Trigonal Ge2SnS2Te from first principles

Ge2SnS2Te was derived from Pb2SnS2Te (P-3m1; itself made from PbS by substitution) by replacing Pb by Ge.

How was it computed?
r2SCAN: meta-GGA DFT (VASP), gave the structure
HSE06: hybrid DFT (VASP), at the r2SCAN geometry
PBEsol: plane-wave DFT (VASP), relaxed for itself
PET-OMAD-S: machine-learned potential, relaxed for itself

Computing times, on virtual CPUs of a shared AMD EPYC server
Method | k-points | One run
r2SCAN (VASP) | 11×11×4 | 3 min on 2 CPUs
PBEsol (VASP) | 11×11×4 | 2.4 min on 1 CPU
TASK (VASP) | 11×11×4 | 25 min on 1 CPU
TPSSh (VASP) | 4×4×2 | 2.5 min on 8 CPUs
HSE06 (VASP) | 10×10×4 | 24 min on 16 CPUs
PET-OMAD-S | n/a | under 1 s on 1 CPU
One run is the wall time to compute the 6-atom cell from scratch, at fixed geometry with those k-points, plus any analysis of its bands, orbitals and charges, which differs between methods. HSE06 (VASP) takes its exact exchange from every second k-point along each axis. Semilocal runs correct the energies, forces and stresses of TPSSh (VASP) for a coarse k-mesh, and a single run's time leaves them out.

A machine-learned potential finds that this structure, once disturbed, distorts and gains at least 30 meV per atom. Spin-orbit coupling is left out of the properties listed below, though the crystal holds Te. The formation energy's elemental references include the S8 molecule.

Where are the atoms?
The crystal is trigonal (P-3m1). Its primitive cell in POSCAR format:
Ge2SnS2Te
1.0
4.0571 0 0
-2.0285 3.5135 0
0 0 9.8806
S Sn Te Ge
2 1 1 2
Direct
0.6667 0.3333 0.1698
0.3333 0.6667 0.8302
0 0 0
0 0 0.5
0.6667 0.3333 0.6811
0.3333 0.6667 0.3189

Sn has 6 S at 2.88 Å; Ge has 3 S at 2.77 and 3 Te at 2.95 Å.

What does the calculation predict?
Property | Method and value
Band gap (eV) | r2SCAN gives 0.05, HSE06 gives 0.23, PBEsol gives 0.00
Formation energy (eV/atom) | r2SCAN gives −0.157, PBEsol gives −0.251, PET-OMAD-S gives −0.260
Volume per atom (Å³) | r2SCAN gives 23.47, PBEsol gives 22.70, PET-OMAD-S gives 22.74
Bulk modulus (GPa) | PET-OMAD-S gives 60

The r2SCAN gap is so narrow that the bands may be crossed or inverted.

What is known of its stability?
At 0 K, PET-OMAD-S finds it unstable, with imaginary vibration at the zone centre (down to 69i cm⁻¹).